Relaxed structures: YGe3

In YGe3 at 2 GPa, every Ge atom was replaced by Si, Cd or Sn. Each began in the structure of YGe3, and the atoms and the lattice relaxed at 2 GPa within its symmetry.

YGe3 (Cmcm), at 2 GPa, relaxed in r2SCAN+SOC (our DFT code):
{"group": "Cmcm", "cell": {"a": 3.98, "b": 20.906, "c": 3.879}, "sites": [["Ge", "4c", 0, 0.1921, 0.75], ["Ge", "4c", 0, 0.3098, 0.75], ["Ge", "4c", 0, 0.4621, 0.25], ["Y", "4c", 0, 0.0836, 0.25]]}

YGe3 (Cmcm), at 2 GPa, relaxed in HISS (our DFT code):
{"group": "Cmcm", "cell": {"a": 3.984, "b": 20.779, "c": 3.85}, "sites": [["Ge", "4c", 0, 0.1925, 0.25], ["Ge", "4c", 0, 0.3098, 0.25], ["Ge", "4c", 0, 0.4621, 0.75], ["Y", "4c", 0, 0.0833, 0.75]]}

YGe3 (Cmcm), at 2 GPa, relaxed in LDA (CP2K):
{"group": "Cmcm", "cell": {"a": 3.92, "b": 20.322, "c": 3.827}, "sites": [["Ge", "4c", 0, 0.1909, 0.75], ["Ge", "4c", 0, 0.3107, 0.75], ["Ge", "4c", 0, 0.4606, 0.25], ["Y", "4c", 0, 0.0822, 0.25]]}

YSi3 (Cmcm), at 2 GPa, relaxed in r2SCAN (our DFT code):
{"group": "Cmcm", "cell": {"a": 3.81, "b": 20.864, "c": 3.753}, "sites": [["Si", "4c", 0, 0.1944, 0.25], ["Si", "4c", 0, 0.3068, 0.25], ["Si", "4c", 0, 0.4669, 0.75], ["Y", "4c", 0, 0.0856, 0.75]]}

YSi3 (Cmcm), at 2 GPa, relaxed in PBEsol (our DFT code):
{"group": "Cmcm", "cell": {"a": 3.779, "b": 20.459, "c": 3.732}, "sites": [["Si", "4c", 0, 0.193, 0.25], ["Si", "4c", 0, 0.3079, 0.25], ["Si", "4c", 0, 0.4653, 0.75], ["Y", "4c", 0, 0.0842, 0.75]]}

YSi3 (Cmcm), at 2 GPa, relaxed in r2SCAN+SOC (our DFT code):
{"group": "Cmcm", "cell": {"a": 3.809, "b": 20.86, "c": 3.754}, "sites": [["Si", "4c", 0, 0.1944, 0.25], ["Si", "4c", 0, 0.3068, 0.25], ["Si", "4c", 0, 0.4669, 0.75], ["Y", "4c", 0, 0.0856, 0.75]]}

YSi3 (Cmcm), at 2 GPa, relaxed in HISS (our DFT code):
{"group": "Cmcm", "cell": {"a": 3.799, "b": 20.728, "c": 3.726}, "sites": [["Si", "4c", 0, 0.1947, 0.75], ["Si", "4c", 0, 0.3069, 0.75], ["Si", "4c", 0, 0.4667, 0.25], ["Y", "4c", 0, 0.0857, 0.25]]}

YSi3 (Cmcm), at 2 GPa, relaxed in LDA (CP2K):
{"group": "Cmcm", "cell": {"a": 3.755, "b": 20.307, "c": 3.702}, "sites": [["Si", "4c", 0, 0.193, 0.25], ["Si", "4c", 0, 0.3079, 0.25], ["Si", "4c", 0, 0.4653, 0.75], ["Y", "4c", 0, 0.0842, 0.75]]}

YCd3 (Cmcm), at 2 GPa, relaxed in r2SCAN (our DFT code):
{"group": "Cmcm", "cell": {"a": 3.573, "b": 21.273, "c": 5.02}, "sites": [["Cd", "4c", 0, 0.1657, 0.25], ["Cd", "4c", 0, 0.2987, 0.25], ["Cd", "4c", 0, 0.4546, 0.75], ["Y", "4c", 0, 0.0758, 0.75]]}

YCd3 (Cmcm), at 2 GPa, relaxed in PBEsol (our DFT code):
{"group": "Cmcm", "cell": {"a": 3.417, "b": 21.437, "c": 4.975}, "sites": [["Cd", "4c", 0, 0.1647, 0.75], ["Cd", "4c", 0, 0.2962, 0.75], ["Cd", "4c", 0, 0.4568, 0.25], ["Y", "4c", 0, 0.078, 0.25]]}

YCd3 (Cmcm), at 2 GPa, relaxed in r2SCAN+SOC (our DFT code):
{"group": "Cmcm", "cell": {"a": 3.574, "b": 21.254, "c": 5.016}, "sites": [["Cd", "4c", 0, 0.1657, 0.25], ["Cd", "4c", 0, 0.2987, 0.25], ["Cd", "4c", 0, 0.4546, 0.75], ["Y", "4c", 0, 0.0758, 0.75]]}

YCd3 (Cmcm), at 2 GPa, relaxed in HISS (our DFT code):
{"group": "Cmcm", "cell": {"a": 3.672, "b": 21.013, "c": 5.032}, "sites": [["Cd", "4c", 0, 0.1651, 0.75], ["Cd", "4c", 0, 0.3002, 0.75], ["Cd", "4c", 0, 0.452, 0.25], ["Y", "4c", 0, 0.0727, 0.25]]}

YCd3 (Cmcm), at 2 GPa, relaxed in LDA (CP2K):
{"group": "Cmcm", "cell": {"a": 3.365, "b": 21.316, "c": 4.929}, "sites": [["Cd", "4c", 0, 0.1645, 0.75], ["Cd", "4c", 0, 0.2961, 0.75], ["Cd", "4c", 0, 0.4571, 0.25], ["Y", "4c", 0, 0.0783, 0.25]]}

YSn3 (Cmcm), at 2 GPa, relaxed in r2SCAN (our DFT code):
{"group": "Cmcm", "cell": {"a": 4.36, "b": 22.006, "c": 4.329}, "sites": [["Sn", "4c", 0, 0.1853, 0.25], ["Sn", "4c", 0, 0.3156, 0.25], ["Sn", "4c", 0, 0.4552, 0.75], ["Y", "4c", 0, 0.0777, 0.75]]}

YSn3 (Cmcm), at 2 GPa, relaxed in PBEsol (our DFT code):
{"group": "Cmcm", "cell": {"a": 4.332, "b": 21.48, "c": 4.306}, "sites": [["Sn", "4c", 0, 0.1835, 0.25], ["Sn", "4c", 0, 0.3167, 0.25], ["Sn", "4c", 0, 0.4533, 0.75], ["Y", "4c", 0, 0.0757, 0.75]]}

YSn3 (Cmcm), at 2 GPa, relaxed in r2SCAN+SOC (our DFT code):
{"group": "Cmcm", "cell": {"a": 4.359, "b": 22.001, "c": 4.327}, "sites": [["Sn", "4c", 0, 0.1854, 0.75], ["Sn", "4c", 0, 0.3156, 0.75], ["Sn", "4c", 0, 0.4553, 0.25], ["Y", "4c", 0, 0.0777, 0.25]]}

YSn3 (Cmcm), at 2 GPa, relaxed in MS-B86bl (VASP):
{"group": "Cmcm", "cell": {"a": 4.369, "b": 21.68, "c": 4.342}, "sites": [["Sn", "4c", 0, 0.1837, 0.25], ["Sn", "4c", 0, 0.3165, 0.25], ["Sn", "4c", 0, 0.4534, 0.75], ["Y", "4c", 0, 0.0758, 0.75]]}

YSn3 (Cmcm), at 2 GPa, relaxed in HSE06 (our DFT code):
{"group": "Cmcm", "cell": {"a": 4.355, "b": 21.813, "c": 4.329}, "sites": [["Sn", "4c", 0, 0.1849, 0.25], ["Sn", "4c", 0, 0.3161, 0.25], ["Sn", "4c", 0, 0.4546, 0.75], ["Y", "4c", 0, 0.0769, 0.75]]}

YSn3 (Cmcm), at 2 GPa, relaxed in HISS (our DFT code):
{"group": "Cmcm", "cell": {"a": 4.343, "b": 21.86, "c": 4.309}, "sites": [["Sn", "4c", 0, 0.1856, 0.25], ["Sn", "4c", 0, 0.3158, 0.25], ["Sn", "4c", 0, 0.4553, 0.75], ["Y", "4c", 0, 0.0775, 0.75]]}

YSn3 (Cmcm), at 2 GPa, relaxed in LDA (CP2K):
{"group": "Cmcm", "cell": {"a": 4.28, "b": 21.341, "c": 4.256}, "sites": [["Sn", "4c", 0, 0.1842, 0.25], ["Sn", "4c", 0, 0.3161, 0.25], ["Sn", "4c", 0, 0.4542, 0.75], ["Y", "4c", 0, 0.0766, 0.75]]}
